Relaxed structures: RbEuSe2

In RbEuSe2, every Eu atom was replaced by Y or Yb. Each began in the structure of RbEuSe2, and the atoms and the lattice relaxed within its symmetry.

RbEuSe2 (R-3m), spin-polarized, relaxed in r2SCAN (VASP):
{"group": "R-3m", "cell": {"a": 4.385, "c": 23.553}, "sites": [["Eu", "3b", 0, 0, 0.5], ["Rb", "3a", 0, 0, 0], ["Se", "6c", 0, 0, 0.2324]]}

RbYSe2 (R-3m), relaxed in PBEsol (VASP):
{"group": "R-3m", "cell": {"a": 4.172, "c": 23.59}, "sites": [["Rb", "3a", 0, 0, 0], ["Se", "6c", 0, 0, 0.2324], ["Y", "3b", 0, 0, 0.5]]}

RbYbSe2 (R-3m), relaxed in PBEsol (VASP):
{"group": "R-3m", "cell": {"a": 4.105, "c": 23.558}, "sites": [["Rb", "3a", 0, 0, 0], ["Se", "6c", 0, 0, 0.2314], ["Yb", "3b", 0, 0, 0.5]]}

RbYbSe2 (R-3m), relaxed in r2SCAN (VASP):
{"group": "R-3m", "cell": {"a": 4.149, "c": 23.809}, "sites": [["Rb", "3a", 0, 0, 0], ["Se", "6c", 0, 0, 0.2309], ["Yb", "3b", 0, 0, 0.5]]}

RbYbSe2 (R-3m), held on the lattice of RbEuSe2, relaxed in PBEsol (VASP):
{"group": "R-3m", "cell": {"a": 4.295, "c": 23.447}, "sites": [["Rb", "3a", 0, 0, 0], ["Se", "6c", 0, 0, 0.2292], ["Yb", "3b", 0, 0, 0.5]]}

RbYbSe2 (R-3m), held on the lattice of RbEuSe2, relaxed in r2SCAN (VASP):
{"group": "R-3m", "cell": {"a": 4.385, "c": 23.551}, "sites": [["Rb", "3a", 0, 0, 0], ["Se", "6c", 0, 0, 0.2285], ["Yb", "3b", 0, 0, 0.5]]}
